Relaxed structures: VGa3

Hydrostatic pressure was applied to VGa3. The atoms and the lattice relaxed at each pressure.

VGa3 (Pm-3n), at 10 GPa, spin-polarized, not the ground state, relaxed in PBEsol (GPAW) (doubtful):
{"group": "Pm-3n", "cell": {"a": 4.84}, "sites": [["Ga", "6c", 0, 0.5, 0.25], ["V", "2a", 0, 0, 0]]}

VGa3 (Pm-3n), at 15 GPa, spin-polarized, not the ground state, relaxed in PBEsol (GPAW) (doubtful):
{"group": "Pm-3n", "cell": {"a": 4.793}, "sites": [["Ga", "6c", 0, 0.5, 0.25], ["V", "2a", 0, 0, 0]]}

VGa3 (Pm-3n), at 20 GPa, spin-polarized, not the ground state, relaxed in PBEsol (GPAW) (doubtful):
{"group": "Pm-3n", "cell": {"a": 4.752}, "sites": [["Ga", "6c", 0, 0.5, 0.25], ["V", "2a", 0, 0, 0]]}
